Cubic CaBeSi from first principles

CaBeSi was derived from CaMgSi (F-43m) by replacing Mg by Be.

Method
We optimised the atoms and lattice with plane-wave r2SCAN in VASP, keeping the symmetry. We then ran the hybrid HSE06 (Quantum ESPRESSO) and PBEsol+D3(BJ)+SOC (GPAW) on the result. For comparison we relaxed it with PBEsol (VASP).

Computing times, on virtual CPUs of a shared AMD EPYC server
Method | k-points | One run
r2SCAN (VASP) | 7×7×7 | not given
PBEsol (VASP) | 7×7×7 | not given
PBEsol+D3(BJ)+SOC (GPAW) | 7×7×7 | 33 s on 1 CPU
TASK (GPAW) | 7×7×7 | 25 s on 2 CPUs
TASK (VASP) | 7×7×7 | not given
HSE06 (Quantum ESPRESSO) | 4×4×4 | not given
HSE12s (VASP) | 4×4×4 | not given
One run is the wall time to compute the 3-atom cell from scratch, at fixed geometry with those k-points, plus any analysis of its bands, orbitals and charges, which differs between methods. Semilocal runs correct the energies, forces and stresses of HSE12s (VASP) for a coarse k-mesh, and a single run's time leaves them out.

A machine-learned potential finds that this structure, once disturbed, distorts and gains at least 402 meV per atom.

Structure
The crystal is cubic (F-43m). Its primitive cell in POSCAR format:
CaBeSi
1.0
0 3.1409 3.1409
3.1409 0 3.1409
3.1409 3.1409 0
Be Si Ca
1 1 1
Direct
0.5 0.5 0.5
0.75 0.75 0.75
0 0 0

Stability
At 0 K, PBEsol finds it unstable against strain, though the hybrid HSE12s in the program VASP finds no imaginary vibration at the zone centre. In r2SCAN it is unstable against its elements.

Properties
Band gap (eV): r2SCAN gives 0.85, HSE06 gives 1.11, PBEsol gives 0.60, PBEsol+D3(BJ)+SOC gives 0.60
Formation energy (eV/atom): r2SCAN gives 0.051, PBEsol gives 0.054
Volume per atom (Å³): r2SCAN gives 20.66, PBEsol gives 19.92
Harmonic-mean electron mass (m_e): r2SCAN gives 0.393, PBEsol gives 0.363, PBEsol+D3(BJ)+SOC gives 0.373
Harmonic-mean hole mass (m_e): r2SCAN gives 0.48, PBEsol gives 0.51, PBEsol+D3(BJ)+SOC gives 0.48
Highest TO phonon at Γ (cm⁻¹): PBEsol gives 353

In r2SCAN the gap is indirect; the valence edge is mainly Si p and Ca d; the conduction edge is mainly Ca d and Be p.